Relaxed structures: Na3TaSe3S

In Na3TaSe3S, every Na atom was replaced by Li or K. Each began in the structure of Na3TaSe3S, and the atoms and the lattice relaxed within its symmetry.

Na3TaSe3S (Cm), relaxed in HSE06 (our DFT code):
{"group": "Cm", "cell": {"a": 8.983, "b": 9.165, "c": 7.501, "beta": 125.42}, "sites": [["Na", "2a", 0.49, 0.5, 0.9968], ["Na", "4b", 0.0018, 0.2589, 0.51], ["S", "2a", 0.1057, 0.5, 0.781], ["Se", "2a", 0.1747, 0, 0.7709], ["Se", "4b", 0.1117, 0.2852, 0.2184], ["Ta", "2a", 0.0026, 0.5, 0.9945]]}

Na3TaSe3S (Cm), relaxed in N12 (VASP):
{"group": "Cm", "cell": {"a": 8.907, "b": 9.105, "c": 7.456, "beta": 125.34}, "sites": [["Na", "2a", 0.0123, 0, 0.0041], ["Na", "4b", 0.4971, 0.2401, 0.4886], ["S", "2a", 0.3944, 0, 0.2197], ["Se", "2a", 0.3256, 0.5, 0.2285], ["Se", "4b", 0.388, 0.2148, 0.7823], ["Ta", "2a", 0.4974, 0, 0.0058]]}

Na3TaSe3S (Cm), relaxed in r2SCAN+D3(BJ) (our DFT code):
{"group": "Cm", "cell": {"a": 8.849, "b": 9.086, "c": 7.366, "beta": 125.36}, "sites": [["Na", "2a", 0.0071, 0, 0.0015], ["Na", "4b", 0.4995, 0.2407, 0.4887], ["S", "2a", 0.3901, 0, 0.2206], ["Se", "2a", 0.3299, 0.5, 0.2353], ["Se", "4b", 0.3883, 0.2172, 0.7796], ["Ta", "2a", 0.4974, 0, 0.0058]]}

Na3TaSe3S (Cm), relaxed in HSEsol (our DFT code):
{"group": "Cm", "cell": {"a": 8.875, "b": 9.113, "c": 7.404, "beta": 125.2}, "sites": [["Na", "2a", 0.008, 0, 0.0012], ["Na", "4b", 0.4992, 0.241, 0.4889], ["S", "2a", 0.3917, 0, 0.2194], ["Se", "2a", 0.3266, 0.5, 0.2319], ["Se", "4b", 0.3889, 0.2152, 0.7819], ["Ta", "2a", 0.4974, 0, 0.0059]]}

Li3TaSe3S (Cm), relaxed in PBEsol (our DFT code):
{"group": "Cm", "cell": {"a": 8.189, "b": 8.242, "c": 6.915, "beta": 125.74}, "sites": [["Li", "2a", 0.4833, 0.5, 0.9884], ["Li", "4b", 0.0057, 0.2614, 0.5102], ["S", "2a", 0.1141, 0.5, 0.7615], ["Se", "2a", 0.1423, 0, 0.7529], ["Se", "4b", 0.1232, 0.2625, 0.2407], ["Ta", "2a", 0.0026, 0.5, 0.9954]]}

Li3TaSe3S (Cm), relaxed in r2SCAN (our DFT code):
{"group": "Cm", "cell": {"a": 8.257, "b": 8.297, "c": 6.985, "beta": 125.73}, "sites": [["Li", "2a", 0.0156, 0, 0.0109], ["Li", "4b", 0.4949, 0.2391, 0.4907], ["S", "2a", 0.3866, 0, 0.2369], ["Se", "2a", 0.3553, 0.5, 0.2456], ["Se", "4b", 0.3777, 0.2361, 0.7603], ["Ta", "2a", 0.4972, 0, 0.0045]]}

Li3TaSe3S (Cm), relaxed in N12 (VASP):
{"group": "Cm", "cell": {"a": 8.192, "b": 8.244, "c": 6.935, "beta": 125.74}, "sites": [["Li", "2a", 0.019, 0, 0.0125], ["Li", "4b", 0.4932, 0.2372, 0.4888], ["S", "2a", 0.3868, 0, 0.2374], ["Se", "2a", 0.3553, 0.5, 0.2453], ["Se", "4b", 0.3776, 0.2358, 0.7612], ["Ta", "2a", 0.4973, 0, 0.005]]}

Li3TaSe3S (Cm), relaxed in HSEsol (our DFT code):
{"group": "Cm", "cell": {"a": 8.181, "b": 8.226, "c": 6.914, "beta": 125.76}, "sites": [["Li", "2a", 0.016, 0, 0.0114], ["Li", "4b", 0.4946, 0.2388, 0.4904], ["S", "2a", 0.3863, 0, 0.2374], ["Se", "2a", 0.3566, 0.5, 0.2464], ["Se", "4b", 0.3773, 0.2368, 0.7598], ["Ta", "2a", 0.4974, 0, 0.0044]]}

K3TaSe3S (Cm), relaxed in PBEsol (our DFT code):
{"group": "Cm", "cell": {"a": 7.999, "b": 10.425, "c": 6.537, "beta": 111.15}, "sites": [["K", "2a", 0.3636, 0.5, 0.8723], ["K", "4b", 0.0874, 0.2189, 0.4159], ["S", "2a", 0.2742, 0, 0.2119], ["Se", "2a", 0.2754, 0.5, 0.3455], ["Se", "4b", 0.4655, 0.1889, 0.8426], ["Ta", "2a", 0.481, 0, 0.0533]]}

K3TaSe3S (Cm), relaxed in r2SCAN (our DFT code):
{"group": "Cm", "cell": {"a": 8.088, "b": 10.52, "c": 6.592, "beta": 111.06}, "sites": [["K", "2a", 0.3647, 0.5, 0.8723], ["K", "4b", 0.0874, 0.2187, 0.4169], ["S", "2a", 0.2763, 0, 0.2111], ["Se", "2a", 0.2733, 0.5, 0.343], ["Se", "4b", 0.4649, 0.1875, 0.8433], ["Ta", "2a", 0.4811, 0, 0.0532]]}

K3TaSe3S (Cm), relaxed in N12 (VASP):
{"group": "Cm", "cell": {"a": 8.063, "b": 10.516, "c": 6.591, "beta": 111.09}, "sites": [["K", "2a", 0.3631, 0.5, 0.8723], ["K", "4b", 0.0896, 0.2174, 0.4155], ["S", "2a", 0.2751, 0, 0.2077], ["Se", "2a", 0.2718, 0.5, 0.3433], ["Se", "4b", 0.4649, 0.1859, 0.8455], ["Ta", "2a", 0.481, 0, 0.0546]]}

K3TaSe3S (Cm), relaxed in r2SCAN+D3(BJ) (our DFT code):
{"group": "Cm", "cell": {"a": 7.998, "b": 10.42, "c": 6.523, "beta": 111.14}, "sites": [["K", "2a", 0.1352, 0, 0.1274], ["K", "4b", 0.4138, 0.2807, 0.584], ["S", "2a", 0.2247, 0.5, 0.7862], ["Se", "2a", 0.2241, 0, 0.6546], ["Se", "4b", 0.0346, 0.3108, 0.1583], ["Ta", "2a", 0.0192, 0.5, 0.9472]]}

K3TaSe3S (Cm), relaxed in HSEsol (our DFT code):
{"group": "Cm", "cell": {"a": 8.009, "b": 10.432, "c": 6.538, "beta": 111.16}, "sites": [["K", "2a", 0.136, 0, 0.1281], ["K", "4b", 0.4124, 0.2816, 0.5832], ["S", "2a", 0.2247, 0.5, 0.7892], ["Se", "2a", 0.2262, 0, 0.6561], ["Se", "4b", 0.0345, 0.312, 0.1566], ["Ta", "2a", 0.0193, 0.5, 0.9471]]}

K3TaSe3S (Cm), relaxed in rev-vdW-DF2 (CP2K):
{"group": "Cm", "cell": {"a": 8.037, "b": 10.504, "c": 6.574, "beta": 111.52}, "sites": [["K", "2a", 0.1376, 0, 0.1268], ["K", "4b", 0.4137, 0.2801, 0.5857], ["S", "2a", 0.2246, 0.5, 0.7867], ["Se", "2a", 0.2225, 0, 0.6524], ["Se", "4b", 0.0339, 0.3105, 0.1576], ["Ta", "2a", 0.0201, 0.5, 0.9476]]}
